Monoclinic Ag2ZnS2 from first principles

This crystal was derived from Ag2HgS2 (P21/c) by replacing Hg by Zn.

Structure relaxed by PBEsol in the program VASP. Also run on that structure: the hybrid HSE06 (VASP). Relaxed separately: the machine-learned potential PET-OMAD-S.

Computing times, on virtual CPUs of a shared Intel Xeon server
Method | k-points | One run
PBEsol (VASP) | 8×4×5 | 3.2 min on 2 CPUs
HSE06 (VASP) | 5×2×3 | 9.6 min on 16 CPUs
PET-OMAD-S | n/a | under 1 s on 1 CPU
One run is the wall time to compute the 10-atom cell from scratch, at fixed geometry with those k-points, plus any analysis of its bands, orbitals and charges, which differs between methods.

A machine-learned potential finds that this structure, once disturbed, distorts and gains at least 41 meV per atom. The formation energy's elemental references include the S8 molecule.

Property | PBEsol | HSE06 | PET-OMAD-S
Band gap (eV) | 0.38 | 1.45 | n/a
Formation energy (eV/atom) | −0.204 | n/a | −0.214
Volume per atom (Å³) | 18.44 | n/a | 18.46
Bulk modulus (GPa) | 76 | n/a | 76
Shear modulus (GPa) | 9 | n/a | 10
Debye temperature from elasticity (K) | 156 | n/a | 164

In PBEsol the gap is indirect; the valence edge is mainly Ag d and S p. Local-orbital vdW-DF in the program SIESTA disagrees on the volume per atom, giving 21.37 Å³.

At 0 K, PET-OMAD-S finds it unstable, with imaginary vibration at the zone centre (down to 30i cm⁻¹).

The crystal is monoclinic (P21/c). Its primitive cell in extended XYZ format, in Å:
10
Lattice="3.9725 0 -0.1863 0 7.5077 0 -2.1953 0 6.2859" pbc="T T T"
S -0.978 0.916 4.684
S 2.756 6.592 1.416
S 1.658 4.669 4.559
S 0.119 2.838 1.541
Ag 1.288 4.856 0.604
Ag 0.489 2.651 5.496
Ag 1.587 1.103 2.353
Ag 0.191 6.405 3.747
Zn -1.098 3.754 3.143
Zn 0 0 0

Ag has 3 S at 2.41 to 2.57 Å.